Relaxed structures: Ge3N4

One point defect at a time was put into Ge3N4: N vacancy (site 1 of 4); N vacancy (site 3 of 4); Ge vacancy (site 2 of 2). The perfect cell has 28 atoms. Its lattice was held, and the atoms relaxed.

A neutral N vacancy (site 1 of 4) in Ge3N4 (P31c), 28-atom cell, spin-polarized, relaxed in PBE (VASP):
27
Lattice="0 0 6.0005 8.2968 0 0 -4.1484 7.1853 0" pbc="T T T"
Ge 0.348 1.819 0.145
Ge -2.683 5.983 0.133
Ge 2.429 6.604 0.108
N -4.087 7.18 0.256
N 4.15 2.393 1.01
Ge 3.884 0.587 1.328
Ge 5.839 3.064 1.392
Ge 2.717 3.522 1.372
N 5.638 0.01 1.614
N 1.31 2.326 1.627
N -2.817 4.881 1.619
N 2.916 0.248 2.9
N 6.489 2.444 3.048
N 2.93 4.396 3.004
Ge 1.325 1.208 3.118
Ge 4.504 5.377 3.139
Ge 6.397 0.559 3.248
N 4.059 7.181 3.206
N 0.057 4.815 3.996
Ge -0.192 6.66 4.248
Ge -1.408 3.694 4.377
Ge 1.723 4.082 4.376
N 1.298 2.288 4.614
N -2.786 4.916 4.616
N -1.065 6.901 5.913
N -1.253 2.759 5.997
N 2.41 4.719 5.983

A neutral N vacancy (site 3 of 4) in Ge3N4 (P31c), 28-atom cell, spin-polarized, relaxed in PBE (VASP):
{"group": "P3", "cell": {"a": 8.297, "c": 6.001}, "sites": [["Ge", "3d", 0.0832, 0.5687, 0.2728], ["Ge", "3d", 0.0855, 0.2426, 0.9763], ["Ge", "3d", 0.2554, 0.089, 0.4761], ["Ge", "3d", 0.5144, 0.4321, 0.774], ["N", "1a", 0, 0, 0.477], ["N", "1b", "1/3", "2/3", 0.3387], ["N", "1c", "2/3", "1/3", 0.8378], ["N", "3d", 0.005, 0.3166, 0.2295], ["N", "3d", 0.0505, 0.6543, 0.9982], ["N", "3d", 0.3159, 0.0028, 0.7301], ["N", "3d", 0.3925, 0.3466, 0.5001]]}

A neutral Ge vacancy (site 2 of 2) in Ge3N4 (P31c), 28-atom cell, spin-polarized, relaxed in PBE (VASP):
27
Lattice="0 0 6.0005 8.2968 0 0 -4.1484 7.1853 0" pbc="T T T"
N -1.225 2.762 0.013
Ge 0.385 1.836 0.111
Ge -2.702 5.964 0.135
Ge 2.415 6.539 0.114
N -4.126 7.16 0.149
N 2.103 4.732 0.199
N 4.159 2.424 1.025
Ge 3.885 0.61 1.368
Ge 5.868 3.071 1.379
Ge 2.7 3.52 1.454
N 5.657 0.039 1.589
N 1.397 2.207 1.599
N -2.719 4.892 1.631
N 3.061 0.357 3.03
N 6.507 2.414 3.001
N 2.87 4.533 3.011
Ge 6.56 0.564 3.134
Ge 4.529 5.35 3.111
N -4.122 7.169 3.125
Ge 1.411 1.254 3.185
N -0.167 4.802 3.732
Ge -1.397 3.598 4.369
Ge -0.208 6.556 4.362
N 1.206 2.417 4.577
N 5.483 4.851 4.629
N 1.515 7.177 4.629
N -1.096 6.876 5.978
